Crystal record: Cs2LiFeF6 (P-3m1)

Cs2LiFeF6 was modelled from Rb2LiFeF6 (P-3m1; itself made from CsNiF3 by substitution) by replacing Rb by Cs.

The geometry is from PBE (Quantum ESPRESSO, 45 Ry cutoff) under symmetry constraints. Single-point runs followed with the hybrid HSEsol (VASP). Values from local-orbital PBE+U (SIESTA; U = 4.5 eV on Fe 3d) and the machine-learned potential SevenNet-0 follow a separate relaxation.

Computing times, on virtual CPUs of a shared server
Method | k-points | One run
PBE (Quantum ESPRESSO) | 5×5×5 | 4.1 min on 2 CPUs
PBE+U (SIESTA) | 5×5×5 | not given
r2SCAN (VASP) | 5×5×5 | not given
HSEsol (VASP) | 3×3×3 | not given
SevenNet-0 | n/a | under 1 s on 1 CPU
One run is the wall time to compute the 10-atom cell from scratch, at fixed geometry with those k-points, plus any analysis of its bands, orbitals and charges, which differs between methods.

The spins were started parallel, and another order may lie lower.

The crystal is trigonal (P-3m1). Its primitive cell in extended XYZ format, in Å:
10
Lattice="6.3761 0 0 -3.188 5.5219 0 0 0 5.1957" pbc="T T T"
Li 0 0 0
F 1.853 4.751 1.378
F 3.188 3.98 3.818
F 0 1.542 1.378
F 5.041 0.771 3.818
F 1.335 0.771 3.818
F -1.853 4.751 1.378
Fe 0 0 2.598
Cs 0 3.681 3.996
Cs 3.188 1.841 1.2

Band gap (eV): PBE gives 1.67, HSEsol gives 4.95, PBE+U gives 3.62
Formation energy (eV/atom): PBE gives −2.650
Spin moment per atom (μB): PBE gives 0.50, HSEsol gives 0.50, PBE+U gives 0.50
Volume per atom (Å³): PBE gives 18.29, PBE+U gives 18.02, SevenNet-0 gives 18.33
Bulk modulus (GPa): PBE+U gives 26, SevenNet-0 gives 22
Shear modulus (GPa): PBE+U gives 10, SevenNet-0 gives 7
Highest TO phonon at Γ (cm⁻¹): PBE gives 529, PBE+U gives 537, SevenNet-0 gives 513

In PBE the valence edge is mainly F p and Fe d; the conduction edge is mainly Fe d. In VASP, PBE gives a band gap of 1.51 eV.

At 0 K, PBE finds no imaginary vibration at the zone centre.